Relaxed structures: TiSi2

Biaxial strain was applied to TiSi2 in the (100) plane. Positive strain is tensile. The atoms and the rest of the lattice relaxed, so that the only stress is the imposed one.

TiSi2 (Fddd), relaxed in r2SCAN+rVV10 (VASP):
{"group": "Fddd", "origin": 2, "cell": {"a": 4.776, "b": 8.22, "c": 8.509}, "sites": [["Si", "16f", 0.125, 0.2877, 0.125], ["Ti", "8b", 0.125, 0.125, 0.625]]}

TiSi2 (Fddd), -1.6% biaxial strain in the (100) plane, relaxed in r2SCAN (our DFT code):
{"group": "Fddd", "origin": 2, "cell": {"a": 4.805, "b": 8.1, "c": 8.382}, "sites": [["Si", "16f", 0.125, 0.2883, 0.125], ["Ti", "8b", 0.125, 0.125, 0.625]]}

TiSi2 (Fddd), -1.6% biaxial strain in the (100) plane, relaxed in PBEsol (our DFT code):
{"group": "Fddd", "origin": 2, "cell": {"a": 4.789, "b": 8.051, "c": 8.36}, "sites": [["Si", "16f", 0.125, 0.2894, 0.125], ["Ti", "8b", 0.125, 0.125, 0.625]]}

TiSi2 (Fddd), -1.6% biaxial strain in the (100) plane, relaxed in r2SCAN+rVV10 (VASP):
{"group": "Fddd", "origin": 2, "cell": {"a": 4.801, "b": 8.089, "c": 8.373}, "sites": [["Si", "16f", 0.125, 0.2883, 0.125], ["Ti", "8b", 0.125, 0.125, 0.625]]}

TiSi2 (Fddd), -0.8% biaxial strain in the (100) plane, relaxed in r2SCAN (our DFT code):
{"group": "Fddd", "origin": 2, "cell": {"a": 4.793, "b": 8.165, "c": 8.45}, "sites": [["Si", "16f", 0.125, 0.288, 0.125], ["Ti", "8b", 0.125, 0.125, 0.625]]}

TiSi2 (Fddd), -0.8% biaxial strain in the (100) plane, relaxed in PBEsol (our DFT code):
{"group": "Fddd", "origin": 2, "cell": {"a": 4.775, "b": 8.116, "c": 8.428}, "sites": [["Si", "16f", 0.125, 0.2891, 0.125], ["Ti", "8b", 0.125, 0.125, 0.625]]}

TiSi2 (Fddd), -0.8% biaxial strain in the (100) plane, relaxed in r2SCAN+rVV10 (VASP):
{"group": "Fddd", "origin": 2, "cell": {"a": 4.788, "b": 8.155, "c": 8.441}, "sites": [["Si", "16f", 0.125, 0.288, 0.125], ["Ti", "8b", 0.125, 0.125, 0.625]]}

TiSi2 (Fddd), +0.8% biaxial strain in the (100) plane, relaxed in r2SCAN (our DFT code):
{"group": "Fddd", "origin": 2, "cell": {"a": 4.769, "b": 8.297, "c": 8.586}, "sites": [["Si", "16f", 0.125, 0.2872, 0.125], ["Ti", "8b", 0.125, 0.125, 0.625]]}

TiSi2 (Fddd), +0.8% biaxial strain in the (100) plane, relaxed in PBEsol (our DFT code):
{"group": "Fddd", "origin": 2, "cell": {"a": 4.749, "b": 8.247, "c": 8.564}, "sites": [["Si", "16f", 0.125, 0.2885, 0.125], ["Ti", "8b", 0.125, 0.125, 0.625]]}

TiSi2 (Fddd), +0.8% biaxial strain in the (100) plane, relaxed in r2SCAN+rVV10 (VASP):
{"group": "Fddd", "origin": 2, "cell": {"a": 4.764, "b": 8.286, "c": 8.577}, "sites": [["Si", "16f", 0.125, 0.2872, 0.125], ["Ti", "8b", 0.125, 0.125, 0.625]]}

TiSi2 (Fddd), +1.6% biaxial strain in the (100) plane, relaxed in r2SCAN (our DFT code):
{"group": "Fddd", "origin": 2, "cell": {"a": 4.757, "b": 8.363, "c": 8.654}, "sites": [["Si", "16f", 0.125, 0.2867, 0.125], ["Ti", "8b", 0.125, 0.125, 0.625]]}

TiSi2 (Fddd), +1.6% biaxial strain in the (100) plane, relaxed in PBEsol (our DFT code):
{"group": "Fddd", "origin": 2, "cell": {"a": 4.736, "b": 8.313, "c": 8.632}, "sites": [["Si", "16f", 0.125, 0.2881, 0.125], ["Ti", "8b", 0.125, 0.125, 0.625]]}

TiSi2 (Fddd), +1.6% biaxial strain in the (100) plane, relaxed in r2SCAN+rVV10 (VASP):
{"group": "Fddd", "origin": 2, "cell": {"a": 4.753, "b": 8.352, "c": 8.645}, "sites": [["Si", "16f", 0.125, 0.2867, 0.125], ["Ti", "8b", 0.125, 0.125, 0.625]]}

TiSi2 (Fddd), +1.6% biaxial strain in the (100) plane, other dimensions held, relaxed in r2SCAN (our DFT code):
{"group": "Fddd", "origin": 2, "cell": {"a": 4.781, "b": 8.363, "c": 8.654}, "sites": [["Si", "16f", 0.125, 0.2868, 0.125], ["Ti", "8b", 0.125, 0.125, 0.625]]}

TiSi2 (Fddd), +1.6% biaxial strain in the (100) plane, other dimensions held, relaxed in PBEsol (our DFT code):
{"group": "Fddd", "origin": 2, "cell": {"a": 4.762, "b": 8.313, "c": 8.632}, "sites": [["Si", "16f", 0.125, 0.2882, 0.125], ["Ti", "8b", 0.125, 0.125, 0.625]]}

TiSi2 (Fddd), +1.6% biaxial strain in the (100) plane, other dimensions held, relaxed in r2SCAN+rVV10 (VASP):
{"group": "Fddd", "origin": 2, "cell": {"a": 4.776, "b": 8.352, "c": 8.645}, "sites": [["Si", "16f", 0.125, 0.2868, 0.125], ["Ti", "8b", 0.125, 0.125, 0.625]]}
